Relaxed structures: ZnCNi3

Biaxial strain was applied to ZnCNi3 in the (001) plane. Positive strain is tensile. The atoms and the rest of the lattice relaxed, so that the only stress is the imposed one.

ZnCNi3 (Pm-3m), +1% biaxial strain in the (001) plane, relaxed in PBE (Quantum ESPRESSO) (doubtful):
{"group": "P4/mmm", "cell": {"a": 3.807, "c": 3.746}, "sites": [["C", "1d", 0.5, 0.5, 0.5], ["Ni", "1c", 0.5, 0.5, 0], ["Ni", "2e", 0, 0.5, 0.5], ["Zn", "1a", 0, 0, 0]]}

ZnCNi3 (Pm-3m), +2% biaxial strain in the (001) plane, relaxed in PBE (Quantum ESPRESSO) (doubtful):
{"group": "P4/mmm", "cell": {"a": 3.844, "c": 3.721}, "sites": [["C", "1d", 0.5, 0.5, 0.5], ["Ni", "1c", 0.5, 0.5, 0], ["Ni", "2e", 0, 0.5, 0.5], ["Zn", "1a", 0, 0, 0]]}

ZnCNi3 (Pm-3m), +3% biaxial strain in the (001) plane, relaxed in PBE (Quantum ESPRESSO) (doubtful):
{"group": "P4/mmm", "cell": {"a": 3.882, "c": 3.699}, "sites": [["C", "1d", 0.5, 0.5, 0.5], ["Ni", "1c", 0.5, 0.5, 0], ["Ni", "2e", 0, 0.5, 0.5], ["Zn", "1a", 0, 0, 0]]}

ZnCNi3 (Pm-3m), +3% biaxial strain in the (001) plane, other dimensions held, relaxed in PBE (Quantum ESPRESSO) (doubtful):
{"group": "P4/mmm", "cell": {"a": 3.882, "c": 3.769}, "sites": [["C", "1d", 0.5, 0.5, 0.5], ["Ni", "1c", 0.5, 0.5, 0], ["Ni", "2e", 0, 0.5, 0.5], ["Zn", "1a", 0, 0, 0]]}
